Crystal record: Au5Cu3Sn8 (P-3m1)

The starting structure is that of AuSn (P6_3/mmc), with 3/8 of the Au replaced by Cu in one ordered arrangement.

Method
We optimised the atoms and lattice with plane-wave PBEsol in Quantum ESPRESSO, keeping the symmetry. For comparison we relaxed it with the machine-learned potential PET-OMat-S.

Computing times, on virtual CPUs of a shared server
Method | k-points | One run
PBEsol (Quantum ESPRESSO) | 8×8×2 | 4.1 min on 16 CPUs
r2SCAN (VASP) | 8×8×2 | not given
PET-OMat-S | n/a | under 1 s on 1 CPU
One run is the wall time to compute the 16-atom cell from scratch, at fixed geometry with those k-points, plus any analysis of its bands, orbitals and charges, which differs between methods.

The density of states is a broadened average over interpolated bands, and can be 20% or more from the value at the Fermi level itself.

Properties
Property | PBEsol | PET-OMat-S
Formation energy (eV/atom) | −0.171 | −0.154
Volume per atom (Å³) | 20.82 | 22.18
Bulk modulus (GPa) | n/a | 72
Density of states within 0.4 eV of E_F (states/eV per atom) | 0.35 | n/a

It has no band gap in PBEsol.

Stability
At 0 K, PET-OMat-S finds no imaginary vibration in a supercell of 64 atoms.

Structure
The crystal is trigonal (P-3m1). Its primitive cell in POSCAR format:
Au5Cu3Sn8
1.0
4.2565 0 0
-2.1282 3.6862 0
0 0 21.2308
Cu Sn Au
3 8 5
Direct
0 0 0.8773
0 0 0.1227
0 0 0.5
0.6667 0.3333 0.8212
0.3333 0.6667 0.6886
0.6667 0.3333 0.0666
0.3333 0.6667 0.9334
0.6667 0.3333 0.3114
0.3333 0.6667 0.1788
0.6667 0.3333 0.5561
0.3333 0.6667 0.4439
0 0 0.7553
0 0 0.6221
0 0 0
0 0 0.2447
0 0 0.3779